Relaxed structures from a DFT study of Pt on Cd's site in CdTe (F-43m)

They can include metastable forms and reference structures, such as a clean host or a free molecule. Learned potentials proposed many of the starting structures, and made any amorphous part.

A periodic cell (Cd26PtTe27, net moment 2 μB), relaxed in HSE06:
54
Lattice="9.7754 0 -9.7754 0 9.7754 -9.7754 9.7754 9.7754 0" pbc="T T T"
Cd 12.997 12.966 -19.511
Cd 16.364 16.375 -19.517
Te 14.658 14.678 -17.959
Te 18.083 18.091 -18.046
Te 11.379 11.214 -17.928
Cd 9.806 6.584 -16.322
Cd 6.562 9.787 -16.311
Cd 9.808 12.97 -16.316
Cd 16.29 13.072 -16.318
Cd 13.035 16.285 -16.289
Te 14.63 11.443 -14.694
Te 11.364 14.678 -14.662
Te 17.918 14.694 -14.694
Te 14.645 17.943 -14.671
Te 11.427 8.104 -14.607
Te 8.157 11.389 -14.638
Cd 9.791 9.771 -13.009
Cd 6.541 13.049 -13.005
Cd 19.499 13.006 -13.035
Cd 13.017 13.075 -13.035
Cd 16.279 16.312 -13.043
Te 11.372 4.809 -11.385
Te 8.141 8.127 -11.398
Te 14.664 8.124 -11.404
Te 17.884 11.247 -11.449
Te 4.887 11.39 -11.396
Te 11.417 11.402 -11.397
Te 8.161 14.677 -11.383
Te 14.628 14.698 -11.396
Te 11.25 18.086 -11.26
Pt 9.745 0.206 -9.806
Cd 9.782 6.509 -9.773
Cd 3.2 6.595 -9.765
Cd 6.517 9.771 -9.764
Cd 13.053 9.779 -9.772
Cd 9.79 13.042 -9.767
Cd 16.309 13.005 -9.846
Te 8.166 4.812 -8.18
Te 11.407 8.134 -8.155
Te 14.682 11.398 -8.154
Te 4.908 8.112 -8.129
Te 8.141 11.403 -8.149
Te 11.414 14.657 -8.133
Cd 3.29 3.257 -6.509
Cd 6.558 6.463 -6.54
Cd 3.281 9.73 -6.475
Cd 9.78 9.779 -6.531
Te 4.905 4.867 -4.875
Te 8.139 8.125 -4.919
Te 11.391 11.403 -4.896
Cd 6.443 9.754 -3.351
Cd 3.213 0.02 -3.222
Cd 3.268 6.46 -3.2
Cd 9.783 6.595 -3.211

A periodic cell (Cd26PtTe27, net moment 2 μB), relaxed in DD-RSH-CAM:
54
Lattice="9.7754 0 -9.7754 0 9.7754 -9.7754 9.7754 9.7754 0" pbc="T T T"
Cd 16.359 16.323 -19.506
Te 11.235 11.223 -18.051
Te 14.632 14.649 -17.953
Te 18.113 17.928 -17.911
Cd 6.579 9.745 -16.31
Cd 12.972 9.788 -16.335
Cd 16.251 13.027 -16.302
Te 8.156 11.39 -14.653
Te 14.628 11.382 -14.682
Te 11.374 14.659 -14.665
Te 17.871 14.666 -14.671
Te 14.632 17.948 -14.653
Te 11.437 8.132 -14.634
Cd 9.791 9.77 -13.027
Cd 16.331 9.827 -13.037
Cd 6.513 13.025 -13.02
Cd 13.029 13.043 -13.045
Cd 16.256 16.312 -13.024
Te 11.428 4.912 -11.414
Te 8.139 8.143 -11.409
Te 14.736 8.166 -11.382
Te 4.87 11.392 -11.393
Te 11.419 11.394 -11.402
Te 18.022 11.418 -11.436
Te 8.154 14.646 -11.392
Te 14.626 14.678 -11.392
Te 11.248 18.047 -11.249
Cd 12.952 3.203 -9.766
Cd 6.559 3.266 -9.822
Cd 9.784 6.535 -9.782
Cd 6.514 9.777 -9.77
Cd 13.059 9.781 -9.777
Pt 19.349 9.793 -9.801
Cd 9.788 13.025 -9.764
Cd 12.969 16.339 -9.774
Te 8.152 4.894 -8.157
Te 4.87 8.148 -8.151
Te 11.417 8.152 -8.152
Te 14.735 11.378 -8.173
Te 8.138 11.402 -8.142
Te 11.435 14.621 -8.133
Cd 9.767 3.226 -6.556
Cd 3.332 3.235 -6.535
Cd 0.059 6.462 -6.456
Cd 6.517 6.539 -6.527
Cd 13.029 6.516 -6.511
Cd 9.785 9.79 -6.521
Te 4.914 4.884 -4.888
Te 8.152 8.155 -4.895
Te 11.427 11.413 -4.911
Cd 0.033 3.321 -3.311
Cd 3.33 6.547 -3.232
Cd 9.766 6.557 -3.223
Cd 12.959 9.78 -3.2
